Crystal record: Ni2GeTi (Pmmn)

Ni2GeTi was derived from Ni2GeSi (P21/m; itself made from NiSi by substitution) by replacing Si by Ti.

Method
The geometry is from PBE (VASP, 500 eV cutoff) under symmetry constraints. Values from the machine-learned potential MACE-MPA-0 follow a separate relaxation.

Computing times, on virtual CPUs of a shared server
Method | k-points | One run
PBE (VASP) | 7×10×6 | 2.3 min on 4 CPUs
r2SCAN (VASP) | 7×10×6 | 3 min on 8 CPUs
MACE-MPA-0 | n/a | under 1 s on 1 CPU
One run is the wall time to compute the 8-atom cell from scratch, at fixed geometry with those k-points, plus any analysis of its bands, orbitals and charges, which differs between methods.

An atom moved by 0.9 Å as the cell relaxed, so its bonds may not be those that it was built with. The cell's proportions changed by 66% as it relaxed. The density of states is a broadened average over interpolated bands, and can be 20% or more from the value at the Fermi level itself. The properties listed below are for a state with no moment on Ni.

Structure
The crystal is orthorhombic (Pmmn). Its primitive cell in JSON:
{"lattice_angstrom": [[5.4424, 0.0, 0.0003], [0.0, 4.295, 0.0], [-0.0004, 0.0, 4.3782]], "species": ["Ti", "Ti", "Ni", "Ni", "Ni", "Ni", "Ge", "Ge"], "fractional": [[0.75, 0.75, 0.7097], [0.25, 0.25, 0.2903], [0.4976, 0.25, 0.8034], [0.5024, 0.75, 0.1966], [0.0024, 0.25, 0.8034], [0.9976, 0.75, 0.1966], [0.25, 0.75, 0.7196], [0.75, 0.25, 0.2804]]}

Properties
Property | PBE | MACE-MPA-0
Formation energy (eV/atom) | −0.511 | −0.509
Volume per atom (Å³) | 12.79 | 12.71
Bulk modulus (GPa) | n/a | 163
Density of states at E_F (states/eV per atom) | 0.52 | n/a
Highest phonon at Γ (cm⁻¹) | n/a | 272

It has no band gap in PBE, and the states at the Fermi level are mainly Ni d and Ti d.

Stability
At 0 K, local-orbital PBEsol in the program CP2K finds no imaginary vibration at the zone centre, though MACE-MPA-0 finds a vibration that is very soft or unstable.